Relaxed structures: In3GaSe3S

In strained In3GaSe3S, one Ga atom in 4 was replaced by Cd, Sn or Hg. All runs used one cell of 32 atoms, in which the atoms and the lattice normal to the strained plane relaxed.

In3GaSe3S (P3m1), under -1.6% of biaxial strain in the (0001) plane (on the ordered crystal's own axes), relaxed in PBE+D3(BJ) (VASP):
{"group": "P3m1", "cell": {"a": 3.863, "c": 16.488}, "sites": [["Ga", "1b", "1/3", "2/3", 0.4204], ["In", "1b", "1/3", "2/3", 0.5796], ["In", "1c", "2/3", "1/3", 0.0833], ["In", "1c", "2/3", "1/3", 0.9147], ["S", "1c", "2/3", "1/3", 0.6522], ["Se", "1a", 0, 0, 0.1675], ["Se", "1a", 0, 0, 0.8312], ["Se", "1c", "2/3", "1/3", 0.3511]]}

Cd substituting for Ga in In3GaSe3S (P3m1), under -1.6% of biaxial strain in the (0001) plane (on the ordered crystal's own axes), 1 in 4, spin-polarized, relaxed in PBE+D3(BJ) (VASP):
{"group": "P3m1", "cell": {"a": 7.727, "c": 16.294}, "sites": [["Cd", "1b", "1/3", "2/3", 0.5773], ["Ga", "3d", 0.3437, 0.1718, 0.5835], ["In", "1a", 0, 0, 0.0856], ["In", "1a", 0, 0, 0.9149], ["In", "1b", "1/3", "2/3", 0.4115], ["In", "3d", 0.0006, 0.5003, 0.9155], ["In", "3d", 0.0007, 0.5003, 0.0861], ["In", "3d", 0.3385, 0.1692, 0.4213], ["S", "1a", 0, 0, 0.3512], ["S", "3d", 0.5033, 0.0067, 0.3425], ["Se", "1a", 0, 0, 0.6452], ["Se", "1c", "2/3", "1/3", 0.1698], ["Se", "1c", "2/3", "1/3", 0.8317], ["Se", "3d", 0.1664, 0.3327, 0.1705], ["Se", "3d", 0.1668, 0.3336, 0.8304], ["Se", "3d", 0.5058, 0.0117, 0.6544]]}

Sn substituting for Ga in In3GaSe3S (P3m1), under -1.6% of biaxial strain in the (0001) plane (on the ordered crystal's own axes), 1 in 4, spin-polarized, relaxed in PBE+D3(BJ) (VASP):
{"group": "P3m1", "cell": {"a": 7.727, "c": 16.599}, "sites": [["Ga", "3d", 0.3348, 0.1674, 0.5793], ["In", "1a", 0, 0, 0.0849], ["In", "1a", 0, 0, 0.9168], ["In", "1b", "1/3", "2/3", 0.406], ["In", "3d", 0.0011, 0.5005, 0.0856], ["In", "3d", 0.0017, 0.5009, 0.918], ["In", "3d", 0.3361, 0.168, 0.4205], ["S", "1a", 0, 0, 0.3505], ["S", "3d", 0.5044, 0.0089, 0.3434], ["Se", "1a", 0, 0, 0.6467], ["Se", "1c", "2/3", "1/3", 0.1677], ["Se", "1c", "2/3", "1/3", 0.8357], ["Se", "3d", 0.1663, 0.3326, 0.1688], ["Se", "3d", 0.1669, 0.3338, 0.8333], ["Se", "3d", 0.5113, 0.0225, 0.6546], ["Sn", "1b", "1/3", "2/3", 0.5811]]}

Hg substituting for Ga in In3GaSe3S (P3m1), under -1.6% of biaxial strain in the (0001) plane (on the ordered crystal's own axes), 1 in 4, spin-polarized, relaxed in PBE+D3(BJ) (VASP):
{"group": "P3m1", "cell": {"a": 7.727, "c": 16.298}, "sites": [["Ga", "3d", 0.3455, 0.1728, 0.5864], ["Hg", "1b", "1/3", "2/3", 0.5662], ["In", "1a", 0, 0, 0.0857], ["In", "1a", 0, 0, 0.9149], ["In", "1b", "1/3", "2/3", 0.4037], ["In", "3d", 0.0002, 0.5001, 0.9151], ["In", "3d", 0.0008, 0.5004, 0.0857], ["In", "3d", 0.338, 0.169, 0.4241], ["S", "1a", 0, 0, 0.3533], ["S", "3d", 0.5057, 0.0114, 0.3426], ["Se", "1a", 0, 0, 0.6463], ["Se", "1c", "2/3", "1/3", 0.1692], ["Se", "1c", "2/3", "1/3", 0.8308], ["Se", "3d", 0.1665, 0.333, 0.1703], ["Se", "3d", 0.1667, 0.3334, 0.8304], ["Se", "3d", 0.5034, 0.0068, 0.6553]]}
